Relaxed structures: SnSe

In SnSe, one Se atom in 18 was replaced by S, Br or Bi. All runs used one cell of 36 atoms, in which the atoms and the lattice relaxed.

SnSe (I4/mmm), relaxed in revPBE0 (VASP):
{"group": "I4/mmm", "cell": {"a": 4.296, "c": 13.331}, "sites": [["Se", "4e", 0, 0, 0.1546], ["Sn", "4e", 0, 0, 0.3553]]}

SnSe (I4/mmm), relaxed in HSE06 (VASP):
{"group": "I4/mmm", "cell": {"a": 4.265, "c": 13.251}, "sites": [["Se", "4e", 0, 0, 0.153], ["Sn", "4e", 0, 0, 0.3556]]}

S substituting for Se in SnSe (I4/mmm), 1 in 18, relaxed in r2SCAN (VASP):
{"group": "I4mm", "cell": {"a": 12.781, "c": 13.044}, "sites": [["S", "2a", 0, 0, 0.6598], ["Se", "2a", 0, 0, 0.3463], ["Se", "8c", 0.1662, 0.1662, 0.8434], ["Se", "8c", 0.1681, 0.1681, 0.1457], ["Se", "8d", 0, 0.3328, 0.6481], ["Se", "8d", 0, 0.3333, 0.3441], ["Sn", "2a", 0, 0, 0.1386], ["Sn", "2a", 0, 0, 0.8563], ["Sn", "8c", 0.1627, 0.1627, 0.6368], ["Sn", "8c", 0.1673, 0.1673, 0.3531], ["Sn", "8d", 0, 0.333, 0.1367], ["Sn", "8d", 0, 0.3336, 0.8551]]}

S substituting for Se in SnSe (I4/mmm), 1 in 18, relaxed in PBEsol (VASP):
{"group": "I4mm", "cell": {"a": 12.576, "c": 12.568}, "sites": [["S", "2a", 0, 0, 0.655], ["Se", "2a", 0, 0, 0.3546], ["Se", "8c", 0.1662, 0.1662, 0.8481], ["Se", "8c", 0.1682, 0.1682, 0.1382], ["Se", "8d", 0, 0.333, 0.6428], ["Se", "8d", 0, 0.3333, 0.3514], ["Sn", "2a", 0, 0, 0.1363], ["Sn", "2a", 0, 0, 0.8603], ["Sn", "8c", 0.1625, 0.1625, 0.632], ["Sn", "8c", 0.1672, 0.1672, 0.3557], ["Sn", "8d", 0, 0.3331, 0.134], ["Sn", "8d", 0, 0.3335, 0.8595]]}

S substituting for Se in SnSe (I4/mmm), 1 in 18, relaxed in revPBE0 (VASP):
{"group": "I4mm", "cell": {"a": 12.863, "c": 13.341}, "sites": [["S", "2a", 0, 0, 0.6619], ["Se", "2a", 0, 0, 0.3412], ["Se", "8c", 0.1664, 0.1664, 0.8411], ["Se", "8c", 0.1681, 0.1681, 0.1491], ["Se", "8d", 0, 0.3327, 0.6511], ["Se", "8d", 0, 0.3332, 0.3407], ["Sn", "2a", 0, 0, 0.1406], ["Sn", "2a", 0, 0, 0.8523], ["Sn", "8c", 0.1628, 0.1628, 0.6408], ["Sn", "8c", 0.1672, 0.1672, 0.3499], ["Sn", "8d", 0, 0.333, 0.14], ["Sn", "8d", 0, 0.3335, 0.8516]]}

S substituting for Se in SnSe (I4/mmm), 1 in 18, relaxed in HSE06 (VASP):
{"group": "I4mm", "cell": {"a": 12.769, "c": 13.257}, "sites": [["S", "2a", 0, 0, 0.6607], ["Se", "2a", 0, 0, 0.3431], ["Se", "8c", 0.1664, 0.1664, 0.8423], ["Se", "8c", 0.1681, 0.1681, 0.1474], ["Se", "8d", 0, 0.3328, 0.6496], ["Se", "8d", 0, 0.3333, 0.3425], ["Sn", "2a", 0, 0, 0.1405], ["Sn", "2a", 0, 0, 0.8528], ["Sn", "8c", 0.1628, 0.1628, 0.6401], ["Sn", "8c", 0.1671, 0.1671, 0.3502], ["Sn", "8d", 0, 0.3331, 0.1398], ["Sn", "8d", 0, 0.3335, 0.8521]]}

Br substituting for Se in SnSe (I4/mmm), 1 in 18, relaxed in r2SCAN (VASP):
{"group": "I4mm", "cell": {"a": 12.776, "c": 13.001}, "sites": [["Br", "2a", 0, 0, 0.6394], ["Se", "2a", 0, 0, 0.3427], ["Se", "8c", 0.1653, 0.1653, 0.8433], ["Se", "8c", 0.1657, 0.1657, 0.1471], ["Se", "8d", 0, 0.3327, 0.3448], ["Se", "8d", 0, 0.3336, 0.6473], ["Sn", "2a", 0, 0, 0.1332], ["Sn", "2a", 0, 0, 0.8654], ["Sn", "8c", 0.1661, 0.1661, 0.3585], ["Sn", "8c", 0.1766, 0.1766, 0.6342], ["Sn", "8d", 0, 0.3334, 0.8575], ["Sn", "8d", 0, 0.3367, 0.1353]]}

Br substituting for Se in SnSe (I4/mmm), 1 in 18, relaxed in PBEsol (VASP):
{"group": "I4mm", "cell": {"a": 12.619, "c": 12.618}, "sites": [["Br", "2a", 0, 0, 0.635], ["Se", "2a", 0, 0, 0.3472], ["Se", "8c", 0.1653, 0.1653, 0.8491], ["Se", "8c", 0.1655, 0.1655, 0.1418], ["Se", "8d", 0, 0.3327, 0.3498], ["Se", "8d", 0, 0.3331, 0.6417], ["Sn", "2a", 0, 0, 0.1322], ["Sn", "2a", 0, 0, 0.8679], ["Sn", "8c", 0.1665, 0.1665, 0.3602], ["Sn", "8c", 0.1753, 0.1753, 0.6329], ["Sn", "8d", 0, 0.3338, 0.8591], ["Sn", "8d", 0, 0.3359, 0.1332]]}

Br substituting for Se in SnSe (I4/mmm), 1 in 18, relaxed in HSE06 (VASP):
{"group": "I4mm", "cell": {"a": 12.749, "c": 13.169}, "sites": [["Br", "2a", 0, 0, 0.6378], ["Se", "2a", 0, 0, 0.3424], ["Se", "8c", 0.1648, 0.1648, 0.8414], ["Se", "8c", 0.1655, 0.1655, 0.1487], ["Se", "8d", 0, 0.3323, 0.3436], ["Se", "8d", 0, 0.3333, 0.6489], ["Sn", "2a", 0, 0, 0.1334], ["Sn", "2a", 0, 0, 0.8659], ["Sn", "8c", 0.1653, 0.1653, 0.3562], ["Sn", "8c", 0.1757, 0.1757, 0.6364], ["Sn", "8d", 0, 0.3326, 0.8545], ["Sn", "8d", 0, 0.3356, 0.1387]]}

Bi substituting for Se in SnSe (I4/mmm), 1 in 18, relaxed in r2SCAN (VASP):
{"group": "I4mm", "cell": {"a": 12.796, "c": 12.885}, "sites": [["Bi", "2a", 0, 0, 0.6013], ["Se", "2a", 0, 0, 0.3317], ["Se", "8c", 0.1633, 0.1633, 0.1491], ["Se", "8c", 0.1673, 0.1673, 0.8526], ["Se", "8d", 0, 0.3329, 0.3472], ["Se", "8d", 0, 0.3345, 0.6463], ["Sn", "2a", 0, 0, 0.1206], ["Sn", "2a", 0, 0, 0.8413], ["Sn", "8c", 0.1648, 0.1648, 0.3589], ["Sn", "8c", 0.1687, 0.1687, 0.6414], ["Sn", "8d", 0, 0.3328, 0.857], ["Sn", "8d", 0, 0.333, 0.1371]]}

Bi substituting for Se in SnSe (I4/mmm), 1 in 18, relaxed in PBEsol (VASP):
{"group": "I4mm", "cell": {"a": 12.607, "c": 12.478}, "sites": [["Bi", "2a", 0, 0, 0.591], ["Se", "2a", 0, 0, 0.3308], ["Se", "8c", 0.1634, 0.1634, 0.1454], ["Se", "8c", 0.167, 0.167, 0.8602], ["Se", "8d", 0, 0.3333, 0.3521], ["Se", "8d", 0, 0.3342, 0.64], ["Sn", "2a", 0, 0, 0.1116], ["Sn", "2a", 0, 0, 0.8431], ["Sn", "8c", 0.1646, 0.1646, 0.3635], ["Sn", "8c", 0.1693, 0.1693, 0.6398], ["Sn", "8d", 0, 0.3324, 0.8591], ["Sn", "8d", 0, 0.333, 0.1341]]}
